Computed properties of Cd5HgTe6 (C2/m)

The starting structure is that of CdTe (Fm-3m), with 1/6 of the Cd replaced by Hg in one ordered arrangement.

Method
The geometry is from PBE (VASP, 450 eV cutoff) under symmetry constraints. Single-point runs followed with LAK (VASP). Values from the machine-learned potential PET-MAD-S 1.6 follow a separate relaxation.

Computing times, on virtual CPUs of a shared server
Method | k-points | One run
PBE (VASP) | 7×4×7 | 2.7 min on 8 CPUs
LAK (VASP) | 7×4×7 | 8.7 min on 8 CPUs
PET-MAD-S 1.6 | n/a | under 1 s on 1 CPU
One run is the wall time to compute the 12-atom cell from scratch, at fixed geometry with those k-points, plus any analysis of its bands, orbitals and charges, which differs between methods.

A machine-learned potential finds that this structure, once disturbed, distorts and gains at least 33 meV per atom. The density of states is a broadened average over interpolated bands, and can be 20% or more from the value at the Fermi level itself. The orbitals' densities at the program's own Fermi level add up to more than the PBE density of states. Two such values in three are over 10% too low, and some by half.

Structure
The crystal is monoclinic (C2/m). Its primitive cell in POSCAR format:
Cd5HgTe6
1.0
0 4.3291 0
-2.5189 0 7.4149
8.7831 -2.1646 7.4048
Cd Te Hg
5 6 1
Direct
0 0 0
0.6739 0.6506 0.3477
0.3261 0.3494 0.6523
0.1656 0.1617 0.3313
0.8344 0.8383 0.6687
0.091 0.6389 0.1819
0.7485 0.2413 0.497
0.4214 0.8596 0.8428
0.5786 0.1404 0.1572
0.2515 0.7587 0.503
0.909 0.3611 0.8181
0.5 0.5 0

Properties
Method | Formation energy (eV/atom) | Volume per atom (Å³) | Density of states within 0.4 eV of E_F (states/eV per atom) | Highest phonon at Γ (cm⁻¹)
PBE | −0.247 | 30.22 | 0.21 | n/a
PET-MAD-S 1.6 | −0.368 | 29.59 | n/a | 180
LAK | n/a | n/a | 0.12 | n/a

It has no band gap in PBE, and the states at the Fermi level are mainly Te p.

Stability
At 0 K, local-orbital PBE in the program CP2K finds it unstable, with imaginary vibration at the zone centre (down to 81i cm⁻¹).